Relaxed structures from a DFT study of interstitial H in GeO2 (P3121)

They can include metastable forms and reference structures, such as a clean host or a free molecule. Learned potentials proposed many of the starting structures, and made any amorphous part.

A periodic cell (Ge54HO108, charge -1), relaxed in r2SCAN:
163
Lattice="7.4813 -4.3193 -11.3487 0 8.6387 -11.3487 7.4813 4.3193 11.3487" pbc="T T T"
O 7.924 2.571 -17.56
Ge 6.243 2.305 -17.084
O 5.691 3.898 -16.562
O 6.16 1.291 -15.633
O 3.692 5.633 -15.62
O 8.652 5.66 -15.594
Ge 7.232 -0.025 -15.172
Ge 4.742 4.305 -15.132
Ge 9.682 4.32 -15.1
O 11.153 7.302 -14.678
O 8.652 2.98 -14.613
O 6.171 7.311 -14.621
O 8.332 0.295 -13.827
O 5.77 4.686 -13.746
O 10.684 4.714 -13.704
Ge 8.903 1.863 -13.264
Ge 6.385 6.256 -13.22
Ge 11.301 6.293 -13.23
O 5.517 1.632 -12.763
O 3.032 5.996 -12.776
O 8.042 6.084 -12.664
O 8.011 2.394 -11.854
O 10.499 7.107 -11.895
O 5.515 6.932 -11.839
Ge 8.847 -1.946 -11.35
Ge 6.343 2.3 -11.351
Ge 3.843 6.689 -11.368
Ge 13.832 6.708 -11.366
Ge 11.372 2.496 -11.311
Ge 8.847 6.899 -11.291
O 8.104 8.479 -10.973
O 8.214 -0.386 -10.858
O 5.718 3.888 -10.899
H 8.492 4.247 -10.942
O 3.213 8.254 -10.868
O 13.256 8.294 -10.869
O 10.938 4.074 -10.741
O 11.135 1.354 -9.966
O 3.659 5.613 -9.982
O 13.669 5.657 -9.961
O 8.659 -3.004 -9.949
O 6.128 1.265 -9.94
Ge 9.415 4.413 -9.724
O 8.844 6.199 -9.687
Ge 4.718 4.293 -9.5
Ge 2.216 8.625 -9.457
Ge 12.244 8.63 -9.455
Ge 7.179 8.693 -9.479
Ge 7.244 -0.003 -9.427
O 6.203 -1.344 -8.951
O 3.681 2.968 -8.983
O 8.559 2.981 -8.954
O 1.166 7.296 -8.983
O 11.24 7.285 -9.016
O 6.121 7.374 -8.979
O 10.44 4.658 -8.174
O 5.714 4.711 -8.111
O 3.232 9.006 -8.065
O 8.203 9.014 -8.074
O 8.26 0.355 -8.037
O 13.248 8.989 -8.048
Ge 11.216 6.132 -7.679
Ge 6.39 -2.405 -7.557
Ge 3.893 1.917 -7.58
Ge 8.876 1.966 -7.587
Ge 1.313 6.222 -7.587
Ge 6.312 6.288 -7.598
O 8.059 -2.661 -7.061
O 5.565 1.696 -7.085
O 10.545 1.677 -7.083
O 12.882 5.871 -7.083
O 2.985 6 -7.078
O 7.929 5.969 -7.022
O 10.478 6.932 -6.26
O 5.556 -1.722 -6.154
O 10.533 -1.705 -6.159
O 3.053 2.602 -6.184
O 13.034 2.61 -6.169
O 5.465 6.97 -6.202
O 8.074 2.565 -6.112
Ge 3.878 -1.955 -5.677
Ge 8.863 -1.944 -5.661
Ge 1.375 2.359 -5.713
Ge 6.388 2.381 -5.677
Ge 11.35 2.39 -5.692
Ge 3.812 6.702 -5.685
Ge 8.833 6.7 -5.705
O 3.247 -0.384 -5.193
O 8.18 -0.39 -5.205
O 0.729 3.926 -5.248
O 5.728 3.948 -5.207
O 10.735 3.961 -5.191
O 3.177 8.262 -5.173
O 8.204 8.273 -5.206
O 1.193 1.316 -4.296
O 6.153 1.326 -4.275
O 11.161 1.339 -4.28
O 3.648 5.621 -4.293
O 8.675 5.663 -4.278
O 6.162 9.965 -4.286
Ge 2.232 -0.013 -3.796
Ge 7.203 0 -3.788
Ge 12.191 -0.001 -3.8
Ge 4.714 4.305 -3.807
Ge 9.696 4.313 -3.806
Ge 7.193 8.622 -3.804
O 3.679 2.969 -3.311
O 8.647 2.995 -3.302
O 13.671 2.973 -3.305
O 6.158 7.289 -3.31
O 11.171 7.301 -3.295
O 8.666 11.616 -3.316
O 3.238 0.353 -2.391
O 8.241 0.377 -2.413
O 13.206 0.354 -2.397
O 5.72 4.672 -2.405
O 10.692 4.667 -2.39
O 8.204 8.989 -2.402
Ge 3.867 1.924 -1.901
Ge 8.835 1.948 -1.89
Ge 13.844 1.917 -1.903
Ge 6.349 6.237 -1.899
Ge 11.337 6.227 -1.904
Ge 8.84 10.554 -1.915
O 0.553 1.674 -1.407
O 5.537 1.697 -1.399
O 10.507 1.701 -1.399
O 8.031 5.989 -1.431
O 3.093 6.083 -1.387
O 5.5 10.357 -1.411
O 3.037 2.609 -0.5
O 13.02 2.613 -0.506
O 8.007 2.674 -0.508
O 5.58 6.937 -0.487
O 10.519 6.93 -0.505
O 8.025 11.252 -0.518
Ge 6.341 2.416 0.004
Ge 11.351 2.371 -0.001
Ge 8.843 6.685 -0.027
O 10.724 3.943 0.483
O 5.699 3.985 0.464
O 8.218 8.255 0.462
O 11.188 1.321 1.407
O 6.122 1.403 1.437
O 8.669 5.637 1.385
Ge 4.683 4.346 1.868
Ge 9.716 4.315 1.884
Ge 7.183 8.607 1.851
O 6.162 7.267 2.35
O 3.65 3.005 2.37
O 8.674 2.987 2.377
O 5.71 4.668 3.275
O 10.731 4.671 3.285
O 8.195 8.969 3.255
Ge 3.856 1.943 3.764
Ge 8.855 1.927 3.779
Ge 6.351 6.231 3.767
O 8.029 5.973 4.245
O 5.527 1.697 4.261
O 10.527 1.688 4.27
O 8.027 2.624 5.176
Ge 6.351 2.386 5.662
O 5.727 3.956 6.149

A periodic cell (Ge24HO48, charge -1), relaxed in r2SCAN:
73
Lattice="-4.9875 -8.6387 0 -9.9751 0 0 0 0 -11.3487" pbc="T T T"
Ge -13.632 -6.422 -11.264
Ge -6.124 -1.965 -11.346
O -9.376 -4.654 -10.961
O -1.81 -0.316 -10.913
O -4.196 -4.822 -10.767
O -6.744 -0.436 -10.761
O -13.913 -7.578 -9.966
O -8.83 -7.258 -9.981
O -6.288 -3.108 -10.025
O -11.399 -2.953 -10.03
Ge -7.797 -8.598 -9.497
Ge -10.339 -4.267 -9.512
Ge -5.201 -4.334 -9.407
Ge -7.817 -0.204 -9.351
O -11.428 -5.595 -9.05
O -3.829 -1.295 -8.978
O -6.302 -5.607 -8.891
O -8.689 -1.63 -8.866
O -6.788 -8.259 -8.089
O -9.339 -4.059 -8.121
O -11.871 -8.169 -8.021
O -4.185 -3.901 -8.031
Ge -11.187 -6.616 -7.636
Ge -3.55 -2.322 -7.557
Ge -6.155 -6.718 -7.533
Ge -8.347 -2.699 -7.372
O -6.561 -2.099 -7.343
O -9.522 -6.949 -7.135
O -4.482 -6.937 -7.055
O -1.86 -2.57 -7.142
H -7.878 -3.76 -6.386
O -11.957 -5.937 -6.187
O -9.323 -1.653 -6.207
O -7.014 -6.079 -6.132
O -4.206 -1.618 -6.067
Ge -8.713 -6.293 -5.713
Ge -3.632 -6.242 -5.673
Ge -10.977 -1.91 -5.737
Ge -5.944 -1.765 -5.747
O -9.393 -4.782 -5.153
O -4.283 -4.681 -5.198
O -1.65 -0.349 -5.193
O -6.604 -0.248 -5.122
O -6.276 -2.901 -4.402
O -8.845 -7.382 -4.332
O -13.778 -7.309 -4.277
O -11.306 -2.957 -4.326
Ge -2.739 -0.01 -3.851
Ge -10.347 -4.314 -3.759
Ge -5.304 -4.25 -3.829
Ge -7.74 -0.005 -3.805
O -6.344 -5.57 -3.299
O -8.793 -1.334 -3.333
O -3.815 -1.297 -3.312
O -11.419 -5.598 -3.199
O -6.771 -8.216 -2.424
O -9.272 -3.936 -2.405
O -4.298 -3.914 -2.412
O -11.79 -8.292 -2.345
Ge -11.162 -6.726 -1.86
Ge -6.145 -6.653 -1.913
Ge -8.631 -2.372 -1.913
Ge -3.634 -2.362 -1.926
O -1.948 -2.572 -1.473
O -9.462 -6.924 -1.447
O -4.488 -6.931 -1.397
O -6.958 -2.613 -1.423
O -6.986 -5.972 -0.513
O -9.455 -1.653 -0.523
O -4.452 -1.71 -0.502
O -11.962 -6.152 -0.405
Ge -8.667 -6.2 -0.042
Ge -1.16 -1.881 -0.046

A periodic cell (Ge54HO108, charge -1), relaxed in r2SCAN:
163
Lattice="7.4813 -4.3193 -11.3487 0 8.6387 -11.3487 7.4813 4.3193 11.3487" pbc="T T T"
H 7.129 4.883 -17.695
O 8.009 2.519 -17.447
Ge 6.308 2.323 -17.021
O 5.617 3.841 -16.496
O 8.72 5.713 -15.722
O 3.706 5.677 -15.637
Ge 9.691 4.363 -15.151
Ge 7.213 -0.026 -15.122
Ge 4.668 4.31 -15.098
O 6.219 7.313 -14.656
O 8.631 3.061 -14.599
O 11.188 7.338 -14.64
O 10.722 4.711 -13.758
O 8.235 0.378 -13.741
O 5.727 4.679 -13.73
Ge 6.391 6.239 -13.268
Ge 11.366 6.267 -13.251
Ge 8.845 1.95 -13.239
O 8.067 6.014 -12.78
O 5.542 1.669 -12.73
O 3.06 5.992 -12.72
O 10.535 6.959 -11.856
O 8.035 2.516 -11.778
O 5.587 6.9 -11.839
Ge 11.336 2.401 -11.352
Ge 8.862 6.73 -11.369
Ge 13.832 6.728 -11.355
Ge 6.375 2.216 -11.262
Ge 3.921 6.666 -11.332
O 10.695 3.968 -10.873
O 8.223 8.29 -10.863
O 13.13 8.276 -10.929
O 5.795 3.809 -10.774
O 3.321 8.228 -10.806
O 8.262 -0.435 -10.731
O 8.699 -3.112 -9.973
O 11.159 1.34 -9.952
O 8.644 5.675 -9.971
O 6.112 1.086 -9.937
O 3.744 5.596 -9.942
O 13.662 5.676 -9.942
Ge 9.685 4.349 -9.471
Ge 12.161 8.653 -9.481
Ge 4.764 4.263 -9.424
Ge 2.315 8.61 -9.403
Ge 7.246 8.654 -9.435
Ge 7.189 -0.203 -9.32
O 8.623 3.04 -8.983
O 11.1 7.293 -9.027
O 3.679 2.978 -8.914
O 1.247 7.307 -8.889
O 6.192 7.329 -8.945
O 6.303 -1.621 -8.837
O 10.692 4.7 -8.067
O 13.153 8.887 -8.09
O 8.144 0.455 -7.991
O 5.758 4.682 -8.025
O 3.337 9.01 -8.019
O 8.275 9.007 -8.045
Ge 8.822 1.995 -7.575
Ge 6.371 6.259 -7.552
Ge 11.337 6.276 -7.606
Ge 3.878 1.903 -7.527
Ge 1.378 6.215 -7.513
Ge 6.649 -2.698 -7.346
O 8.436 -2.099 -7.316
O 10.505 1.743 -7.098
O 8.046 6.03 -7.068
O 12.995 5.958 -7.092
O 5.553 1.701 -7.046
O 3.054 5.972 -7.036
O 5.653 -1.659 -6.187
O 13.017 2.643 -6.171
O 8.038 2.709 -6.156
O 10.54 6.942 -6.169
O 3.051 2.598 -6.131
O 5.546 6.937 -6.144
O 10.793 -1.661 -6.042
Ge 4.006 -1.924 -5.71
Ge 9.051 -1.789 -5.716
Ge 1.379 2.351 -5.652
Ge 6.383 2.395 -5.65
Ge 11.341 2.402 -5.69
Ge 8.872 6.713 -5.666
Ge 3.877 6.687 -5.646
O 3.304 -0.376 -5.192
O 0.748 3.919 -5.168
O 5.725 3.951 -5.153
O 10.719 3.964 -5.173
O 3.225 8.249 -5.182
O 8.24 8.278 -5.168
O 8.416 -0.261 -5.089
O 1.217 1.281 -4.26
O 6.222 1.326 -4.256
O 11.189 1.327 -4.297
O 13.612 5.583 -4.268
O 8.671 5.658 -4.262
O 6.202 9.986 -4.272
O 3.679 5.64 -4.238
Ge 2.284 -0.044 -3.797
Ge 7.28 0.001 -3.775
Ge 12.245 0.011 -3.8
Ge 4.72 4.308 -3.751
Ge 9.708 4.323 -3.773
Ge 7.231 8.651 -3.768
O 3.687 2.971 -3.263
O 8.661 2.994 -3.287
O 13.674 2.953 -3.275
O 6.181 7.323 -3.282
O 8.702 11.609 -3.279
O 11.09 7.331 -3.21
O 3.268 0.335 -2.372
O 13.233 0.357 -2.376
O 5.735 4.693 -2.358
O 10.715 4.68 -2.366
O 8.232 9.004 -2.357
O 8.217 0.375 -2.319
Ge 3.882 1.904 -1.868
Ge 8.863 1.946 -1.877
Ge 13.863 1.915 -1.859
Ge 6.361 6.265 -1.878
Ge 8.871 10.57 -1.864
Ge 11.348 6.238 -1.846
O 0.576 1.701 -1.379
O 5.562 1.694 -1.385
O 10.55 1.735 -1.432
O 3.048 6.039 -1.419
O 8.032 6.02 -1.381
O 5.551 10.312 -1.403
O 3.068 2.593 -0.463
O 13.032 2.63 -0.472
O 8.05 2.652 -0.475
O 5.532 6.96 -0.483
O 8.037 11.27 -0.472
O 10.533 6.923 -0.435
Ge 1.397 2.348 0.049
Ge 6.379 2.395 0.015
Ge 11.35 2.399 -0.003
Ge 8.85 6.704 0.027
O 5.737 3.963 0.496
O 10.712 3.968 0.484
O 8.222 8.279 0.497
O 6.198 1.341 1.419
O 11.085 1.318 1.358
O 8.658 5.645 1.426
Ge 4.72 4.331 1.892
Ge 9.714 4.315 1.9
Ge 7.209 8.656 1.895
O 3.704 2.989 2.398
O 8.677 2.986 2.401
O 6.173 7.318 2.378
O 5.727 4.703 3.295
O 10.722 4.668 3.307
O 8.227 8.984 3.298
Ge 8.924 1.932 3.804
Ge 3.95 1.955 3.812
Ge 6.366 6.266 3.785
O 5.648 1.715 4.243
O 10.596 1.702 4.268
O 8.032 6.004 4.285
O 8.108 2.626 5.212
Ge 6.426 2.403 5.673
O 5.824 3.981 6.179

A periodic cell (Ge24HO48, charge +1), relaxed in r2SCAN:
73
Lattice="-4.9875 -8.6387 0 -9.9751 0 0 0 0 -11.3487" pbc="T T T"
Ge -8.618 -6.329 -11.32
Ge -1.117 -1.921 -11.324
O -9.295 -4.758 -10.923
O -4.23 -4.636 -10.885
O -1.805 -0.366 -10.879
O -6.79 -0.305 -10.854
O -6.206 -2.924 -9.955
O -13.806 -7.261 -9.936
O -8.764 -7.32 -9.871
O -11.253 -2.986 -9.935
Ge -10.235 -4.348 -9.477
Ge -5.221 -4.308 -9.461
Ge -12.774 -8.585 -9.415
Ge -2.715 -0.003 -9.398
O -11.288 -5.654 -8.954
O -6.285 -5.628 -8.995
O -3.742 -1.363 -8.97
O -8.789 -1.324 -8.983
O -9.167 -3.981 -8.12
O -11.725 -8.26 -8.041
O -6.653 -8.264 -8.042
O -4.232 -3.968 -8.045
Ge -6.066 -6.667 -7.577
Ge -8.584 -2.406 -7.592
Ge -11.079 -6.698 -7.542
Ge -3.588 -2.407 -7.549
O -9.404 -6.962 -7.069
O -4.395 -6.894 -7.082
O -1.917 -2.659 -7.064
O -6.902 -2.617 -7.12
O -6.902 -5.969 -6.186
O -9.39 -1.748 -6.167
O -4.42 -1.695 -6.166
O -11.885 -5.999 -6.134
Ge -13.562 -6.235 -5.657
Ge -8.575 -6.219 -5.702
Ge -11.061 -1.971 -5.669
Ge -6.104 -1.925 -5.705
O -9.25 -4.667 -5.221
O -6.732 -0.361 -5.197
O -1.682 -0.374 -5.222
O -4.191 -4.664 -5.132
O -13.777 -7.313 -4.272
O -8.71 -7.247 -4.267
O -6.312 -2.98 -4.298
O -11.29 -3.008 -4.244
Ge -7.674 -8.595 -3.846
Ge -10.246 -4.359 -3.799
Ge -5.283 -4.309 -3.795
Ge -7.768 -0.027 -3.809
O -3.778 -1.265 -3.359
O -11.219 -5.735 -3.285
O -6.299 -5.648 -3.294
O -8.819 -1.362 -3.337
O -11.768 -8.337 -2.372
O -6.711 -8.291 -2.394
O -9.244 -4.001 -2.385
O -4.343 -3.874 -2.341
Ge -3.578 -2.349 -2.009
Ge -11.116 -6.781 -1.873
Ge -6.099 -6.714 -1.901
Ge -8.647 -2.413 -1.936
O -4.428 -6.913 -1.402
O -6.971 -2.641 -1.403
O -2.007 -2.642 -1.333
O -9.513 -7.261 -1.231
H -4.563 -0.401 -0.894
O -4.581 -1.406 -0.708
O -11.911 -6.011 -0.5
O -6.98 -6.042 -0.526
O -9.438 -1.7 -0.524
Ge -3.61 -6.219 0
Ge -6.254 -1.887 -0.001

A periodic cell (Ge24HO48, charge +1), relaxed in HSE06:
73
Lattice="-4.9875 -8.6387 0 -9.9751 0 0 0 0 -11.3487" pbc="T T T"
Ge -3.666 -6.251 -11.309
Ge -1.136 -1.946 -11.34
Ge -8.573 -6.303 -11.225
O -9.336 -4.811 -10.874
O -4.242 -4.691 -10.829
O -1.722 -0.397 -10.813
O -6.777 -0.348 -10.836
O -11.253 -3.018 -9.974
O -6.172 -2.93 -9.992
O -8.714 -7.383 -9.901
O -13.764 -7.304 -9.935
Ge -12.735 -8.612 -9.428
Ge -10.255 -4.329 -9.448
Ge -5.219 -4.277 -9.445
Ge -2.661 -0.035 -9.391
O -6.253 -5.596 -8.967
O -11.262 -5.629 -8.909
O -8.75 -1.301 -8.938
O -3.687 -1.345 -8.926
O -11.721 -8.225 -8.07
O -9.178 -3.928 -8.145
O -4.245 -3.915 -8.053
O -6.664 -8.209 -8.049
Ge -6.081 -6.64 -7.571
Ge -8.587 -2.39 -7.586
Ge -11.103 -6.694 -7.534
Ge -3.597 -2.391 -7.533
O -6.941 -2.617 -7.082
O -9.451 -6.925 -7.047
O -4.445 -6.859 -7.042
O -1.96 -2.647 -7.017
O -6.95 -5.998 -6.209
O -9.426 -1.779 -6.189
O -4.463 -1.705 -6.19
O -11.929 -6.048 -6.145
Ge -8.585 -6.26 -5.693
Ge -11.062 -1.995 -5.661
Ge -6.109 -1.963 -5.699
Ge -13.58 -6.25 -5.646
O -9.211 -4.729 -5.166
O -6.745 -0.431 -5.174
O -1.662 -0.429 -5.166
O -4.173 -4.708 -5.084
O -13.739 -7.343 -4.289
O -8.692 -7.318 -4.31
O -11.223 -3.043 -4.27
O -6.264 -3.017 -4.319
Ge -10.173 -4.332 -3.779
Ge -5.23 -4.292 -3.765
Ge -7.768 -0.055 -3.826
Ge -2.688 -0.003 -3.839
O -6.232 -5.625 -3.276
O -8.778 -1.352 -3.279
O -3.73 -1.297 -3.335
O -11.133 -5.69 -3.246
O -11.773 -8.286 -2.42
O -6.772 -8.227 -2.4
O -9.205 -3.952 -2.384
O -4.317 -3.836 -2.346
Ge -11.249 -6.736 -1.901
Ge -6.119 -6.694 -1.918
Ge -8.614 -2.393 -1.889
Ge -3.649 -2.295 -1.917
O -6.975 -2.599 -1.354
O -4.504 -6.918 -1.335
O -2.049 -2.583 -1.327
O -9.604 -7.221 -1.162
H -9.584 -8.204 -1.005
O -4.567 -1.401 -0.683
O -7.048 -6.024 -0.591
O -12 -6.028 -0.526
O -9.476 -1.742 -0.526
Ge -6.137 -1.871 -0.016

A periodic cell (Ge24HO48, charge -1), relaxed in HSE06:
73
Lattice="-4.9875 -8.6387 0 -9.9751 0 0 0 0 -11.3487" pbc="T T T"
Ge -13.608 -6.363 -11.32
Ge -8.691 -6.157 -11.296
Ge -1.07 -1.718 -11.308
O -1.82 -0.176 -10.952
O -4.306 -4.82 -10.878
O -9.335 -4.635 -10.839
O -6.651 -0.387 -10.812
H -11.907 -4.37 -10.465
O -6.259 -3.032 -10.003
O -13.684 -7.39 -9.919
O -8.743 -7.22 -9.908
O -10.923 -2.42 -9.752
Ge -10.636 -4.258 -9.629
Ge -7.709 -8.544 -9.481
Ge -5.247 -4.343 -9.498
Ge -7.617 -0.023 -9.396
O -8.597 -1.373 -8.986
O -3.74 -1.228 -8.971
O -11.207 -5.833 -8.897
O -6.244 -5.635 -8.915
O -9.537 -3.968 -8.172
O -4.219 -3.881 -8.178
O -6.692 -8.221 -8.095
O -11.638 -8.344 -7.988
Ge -8.762 -2.514 -7.688
Ge -3.673 -2.328 -7.625
Ge -11.011 -6.779 -7.506
Ge -6.077 -6.695 -7.543
O -4.429 -6.907 -7.041
O -7.147 -2.831 -7.037
O -2.097 -2.646 -6.991
O -9.385 -7.039 -6.94
O -4.624 -1.754 -6.294
O -9.539 -1.737 -6.308
O -11.878 -6.136 -6.116
O -6.91 -6.063 -6.147
Ge -6.249 -2.065 -5.764
Ge -13.539 -6.288 -5.66
Ge -1.161 -1.974 -5.696
Ge -8.553 -6.285 -5.624
O -6.812 -0.504 -5.242
O -1.772 -0.434 -5.155
O -9.188 -4.742 -5.137
O -4.186 -4.749 -5.145
O -13.719 -7.351 -4.288
O -6.235 -3.057 -4.322
O -11.217 -3.024 -4.299
O -8.695 -7.305 -4.216
Ge -10.196 -4.328 -3.776
Ge -5.182 -4.324 -3.776
Ge -7.718 -0.049 -3.837
Ge -2.712 -0.009 -3.751
O -11.205 -5.644 -3.264
O -8.732 -1.361 -3.344
O -6.199 -5.623 -3.234
O -3.707 -1.331 -3.235
O -11.657 -8.289 -2.502
O -6.713 -8.218 -2.393
O -9.234 -3.895 -2.391
O -4.169 -3.907 -2.416
Ge -11.085 -6.752 -1.921
Ge -8.626 -2.341 -1.905
Ge -6.164 -6.666 -1.833
Ge -3.559 -2.38 -1.848
O -6.984 -2.572 -1.381
O -4.546 -6.998 -1.307
O -9.474 -6.94 -1.317
O -1.937 -2.551 -1.253
O -12.007 -6.16 -0.584
O -9.449 -1.511 -0.632
O -7.052 -5.932 -0.533
O -4.47 -1.757 -0.507
Ge -6.119 -1.944 -0.007

A periodic cell (Ge24HO48, net moment 1 μB), relaxed in HSE06:
73
Lattice="-4.9875 -8.6387 0 -9.9751 0 0 0 0 -11.3487" pbc="T T T"
Ge -11.102 -1.983 -11.347
Ge -8.469 -6.407 -11.184
O -9.228 -4.88 -10.871
O -4.218 -4.733 -10.839
O -1.74 -0.458 -10.774
O -6.749 -0.432 -10.827
O -13.725 -7.32 -9.993
O -11.214 -3.089 -10.01
O -6.228 -3.038 -9.998
O -8.561 -7.308 -9.708
Ge -12.729 -8.634 -9.464
Ge -10.194 -4.395 -9.495
Ge -5.219 -4.355 -9.471
Ge -2.628 -0.073 -9.322
O -8.763 -1.316 -8.982
O -11.209 -5.682 -8.937
O -6.25 -5.655 -8.95
O -3.725 -1.345 -8.906
O -11.742 -8.251 -8.079
O -9.193 -3.93 -8.145
O -4.266 -3.941 -8.072
O -6.592 -8.29 -7.989
Ge -8.627 -2.377 -7.608
Ge -11.109 -6.723 -7.544
Ge -6.106 -6.675 -7.537
Ge -3.653 -2.414 -7.532
O -6.993 -2.592 -7.061
O -9.49 -6.987 -6.975
O -4.462 -6.849 -7.034
O -2.002 -2.604 -7.038
O -9.481 -1.688 -6.256
O -11.96 -6.015 -6.203
O -7.008 -5.995 -6.211
O -4.511 -1.733 -6.184
Ge -8.639 -6.231 -5.656
Ge -6.162 -1.934 -5.679
Ge -1.143 -1.86 -5.718
Ge -3.613 -6.23 -5.647
O -9.308 -4.695 -5.201
O -6.745 -0.388 -5.158
O -1.778 -0.322 -5.21
O -4.231 -4.689 -5.134
O -13.78 -7.342 -4.325
O -6.301 -3.011 -4.314
O -11.242 -2.854 -4.304
O -8.717 -7.239 -4.23
Ge -10.335 -4.262 -3.851
Ge -12.709 -8.597 -3.771
Ge -7.701 -8.583 -3.791
Ge -5.254 -4.289 -3.784
O -11.518 -5.456 -3.416
O -6.247 -5.611 -3.258
O -8.73 -1.29 -3.277
O -3.748 -1.244 -3.279
O -9.3 -3.91 -2.476
O -6.683 -8.221 -2.422
O -11.723 -8.122 -2.433
O -4.308 -3.84 -2.391
Ge -11.042 -6.529 -2.019
Ge -6.067 -6.683 -1.897
Ge -8.641 -2.394 -1.941
Ge -3.646 -2.317 -1.917
O -4.433 -6.912 -1.387
O -7.01 -2.647 -1.38
O -2.034 -2.587 -1.353
O -9.304 -7.472 -0.993
H -9.409 -8.407 -0.704
O -9.479 -1.751 -0.551
O -4.552 -1.579 -0.596
O -11.907 -6.008 -0.541
O -6.925 -6.037 -0.517
Ge -13.532 -6.259 -0.024
Ge -6.167 -1.971 -0.018

A periodic cell (Ge24HO48, charge +1), relaxed in DD-RSH-CAM:
73
Lattice="-4.9875 -8.6387 0 -9.9751 0 0 0 0 -11.3487" pbc="T T T"
Ge -3.674 -6.275 -11.309
Ge -1.151 -1.961 -11.342
Ge -8.597 -6.335 -11.233
O -9.352 -4.869 -10.851
O -4.233 -4.743 -10.8
O -6.772 -0.388 -10.804
O -1.717 -0.443 -10.78
O -13.721 -7.331 -9.963
O -11.216 -3.044 -10.009
O -6.109 -2.949 -10.035
O -8.675 -7.41 -9.931
Ge -10.241 -4.331 -9.454
Ge -12.716 -8.613 -9.426
Ge -5.19 -4.274 -9.45
Ge -2.64 -0.03 -9.389
O -11.226 -5.6 -8.876
O -6.208 -5.563 -8.94
O -8.706 -1.279 -8.906
O -3.643 -1.314 -8.883
O -9.179 -3.881 -8.186
O -11.722 -8.174 -8.098
O -6.66 -8.153 -8.082
O -4.236 -3.865 -8.085
Ge -6.087 -6.616 -7.574
Ge -8.595 -2.381 -7.588
Ge -11.113 -6.675 -7.533
Ge -3.603 -2.373 -7.529
O -6.981 -2.598 -7.054
O -9.492 -6.899 -7.02
O -4.486 -6.823 -7.01
O -2.002 -2.63 -6.979
O -11.968 -6.068 -6.172
O -6.991 -6.014 -6.247
O -9.466 -1.814 -6.221
O -4.504 -1.732 -6.216
Ge -8.59 -6.278 -5.698
Ge -11.068 -2.019 -5.657
Ge -6.119 -1.982 -5.7
Ge -13.588 -6.261 -5.645
O -9.203 -4.781 -5.132
O -6.748 -0.484 -5.146
O -1.657 -0.484 -5.134
O -4.172 -4.757 -5.044
O -8.649 -7.349 -4.353
O -6.224 -3.045 -4.352
O -13.696 -7.364 -4.322
O -11.176 -3.073 -4.295
Ge -10.144 -4.334 -3.775
Ge -5.215 -4.292 -3.761
Ge -7.748 -0.053 -3.826
Ge -2.665 -0.005 -3.84
O -8.736 -1.324 -3.251
O -3.694 -1.265 -3.303
O -11.07 -5.669 -3.195
O -6.196 -5.6 -3.24
O -11.767 -8.245 -2.452
O -6.765 -8.183 -2.436
O -9.194 -3.901 -2.412
O -4.328 -3.781 -2.373
Ge -11.248 -6.731 -1.9
Ge -6.135 -6.679 -1.915
Ge -8.623 -2.37 -1.889
Ge -3.665 -2.27 -1.916
O -4.558 -6.898 -1.297
O -7.017 -2.563 -1.322
O -2.104 -2.552 -1.291
O -9.652 -7.223 -1.131
H -9.62 -8.185 -1.004
O -4.609 -1.409 -0.714
O -12.043 -6.064 -0.557
O -7.113 -6.063 -0.629
O -9.527 -1.762 -0.563
Ge -6.138 -1.875 -0.018

A periodic cell (Ge24HO48, charge -1), relaxed in DD-RSH-CAM:
73
Lattice="-4.9875 -8.6387 0 -9.9751 0 0 0 0 -11.3487" pbc="T T T"
Ge -13.616 -6.378 -11.314
Ge -8.698 -6.175 -11.302
Ge -1.077 -1.737 -11.313
O -1.818 -0.225 -10.925
O -4.306 -4.868 -10.841
O -9.328 -4.678 -10.82
O -6.66 -0.444 -10.773
H -11.872 -4.394 -10.459
O -6.224 -3.063 -10.039
O -13.642 -7.41 -9.942
O -8.709 -7.241 -9.945
O -10.866 -2.459 -9.798
Ge -10.597 -4.266 -9.629
Ge -7.697 -8.541 -9.486
Ge -5.227 -4.342 -9.497
Ge -7.614 -0.03 -9.393
O -11.15 -5.797 -8.857
O -6.209 -5.596 -8.875
O -8.572 -1.356 -8.939
O -3.69 -1.209 -8.947
O -9.518 -3.928 -8.197
O -4.208 -3.83 -8.219
O -6.698 -8.165 -8.13
O -11.652 -8.298 -8.015
Ge -8.763 -2.5 -7.678
Ge -3.674 -2.312 -7.632
Ge -11.028 -6.768 -7.502
Ge -6.097 -6.673 -7.543
O -4.482 -6.88 -7.008
O -7.185 -2.807 -7
O -2.134 -2.607 -6.961
O -9.44 -7.027 -6.902
O -9.581 -1.752 -6.337
O -4.666 -1.773 -6.348
O -11.929 -6.157 -6.151
O -6.964 -6.087 -6.177
Ge -6.248 -2.08 -5.765
Ge -13.557 -6.305 -5.661
Ge -1.165 -1.987 -5.694
Ge -8.572 -6.306 -5.621
O -6.802 -0.55 -5.219
O -9.186 -4.793 -5.098
O -4.186 -4.799 -5.106
O -1.757 -0.48 -5.112
O -6.186 -3.081 -4.359
O -13.683 -7.382 -4.326
O -11.177 -3.051 -4.338
O -8.655 -7.338 -4.248
Ge -10.181 -4.327 -3.775
Ge -5.163 -4.323 -3.772
Ge -7.691 -0.046 -3.847
Ge -2.687 -0.009 -3.746
O -8.686 -1.329 -3.317
O -11.169 -5.616 -3.231
O -6.154 -5.595 -3.191
O -3.666 -1.299 -3.195
O -11.647 -8.238 -2.545
O -6.709 -8.172 -2.418
O -4.169 -3.853 -2.447
O -9.238 -3.839 -2.424
Ge -11.097 -6.734 -1.923
Ge -8.637 -2.317 -1.911
Ge -6.167 -6.654 -1.831
Ge -3.573 -2.361 -1.843
O -4.589 -6.982 -1.259
O -9.52 -6.919 -1.29
O -7.033 -2.545 -1.348
O -1.988 -2.53 -1.219
O -9.503 -1.519 -0.677
O -12.058 -6.188 -0.624
O -7.093 -5.966 -0.564
O -4.521 -1.775 -0.543
Ge -6.135 -1.964 -0.006
